Relaxed structures: Si3N4

Hydrostatic pressure was applied to Si3N4. The atoms and the lattice relaxed at each pressure.

Si3N4 (Fd-3m), at 4 GPa, relaxed in PBE (GPAW):
{"group": "Fd-3m", "origin": 2, "cell": {"a": 7.775}, "sites": [["N", "32e", 0.0074, 0.0074, 0.2426], ["Si", "8b", 0.125, 0.125, 0.625], ["Si", "16c", 0, 0, 0]]}

Si3N4 (Fd-3m), at 8 GPa, relaxed in PBE (GPAW):
{"group": "Fd-3m", "origin": 2, "cell": {"a": 7.743}, "sites": [["N", "32e", 0.0073, 0.0073, 0.2427], ["Si", "8b", 0.125, 0.125, 0.625], ["Si", "16c", 0, 0, 0]]}

Si3N4 (Fd-3m), at 16 GPa, relaxed in PBE (GPAW):
{"group": "Fd-3m", "origin": 2, "cell": {"a": 7.683}, "sites": [["N", "32e", 0.0072, 0.0072, 0.2428], ["Si", "8b", 0.125, 0.125, 0.625], ["Si", "16c", 0, 0, 0]]}
